Computed properties of MoFe7 (P-6m2)

MoFe7 was derived from MoNi7 (P-6m2) by replacing Ni by Co, then replacing Co by Fe.

We optimised the atoms and lattice with plane-wave PBEsol in our DFT code, keeping the symmetry. For comparison we relaxed it with the machine-learned potential PET-OMat-S.

Computing times, on virtual CPUs of a shared AMD EPYC server
Method | k-points | One run
PBEsol (our DFT code) | 9×9×9 | 1.9 min on 1 CPU
r2SCAN (our DFT code) | 9×9×9 | 92 s on 1 CPU
v2-sregTM (VASP) | 9×9×9 | not given
PET-OMat-S | n/a | under 1 s on 1 CPU
One run is the wall time to compute the 8-atom cell from scratch, at fixed geometry with those k-points, plus any analysis of its bands, orbitals and charges, which differs between methods.

The density of states is a broadened average over interpolated bands, and can be 20% or more from the value at the Fermi level itself. The spins were started parallel, and another order may lie lower.

data_MoFe7
_symmetry_space_group_name_H-M 'P-6m2'
_symmetry_Int_Tables_number 187
_cell_length_a 4.979
_cell_length_b 4.979
_cell_length_c 3.943
_cell_angle_alpha 90
_cell_angle_beta 90
_cell_angle_gamma 120
loop_
_atom_site_label
_atom_site_fract_x
_atom_site_fract_y
_atom_site_fract_z
Fe1 0 0 0.5
Fe2 0.1645 0.3291 0
Fe3 0.0176 0.5088 0.5
Mo1 0.6667 0.3333 0

Property | PBEsol | PET-OMat-S
Formation energy (eV/atom) | 0.013 | 0.102
Spin moment per atom (μB) | 0.11 | n/a
Volume per atom (Å³) | 10.58 | 11.08
Bulk modulus (GPa) | 272 | 136
Density of states at E_F (states/eV per atom) | 1.05 | n/a
Shear modulus (GPa) | 158 | 93
Debye temperature from elasticity (K) | 613 | 473
Highest phonon at Γ (cm⁻¹) | 311 | 283

It has no band gap in PBEsol, and the states at the Fermi level are mainly Fe d. In VASP, PBEsol converged to another spin state. The hybrid HSE12s in our DFT code has no result, as its electronic state failed the program's own checks.

At 0 K, PBEsol finds no imaginary vibration at the zone centre, though r2SCAN in our DFT code finds it unstable, with imaginary vibration at the zone centre (down to 103i cm⁻¹).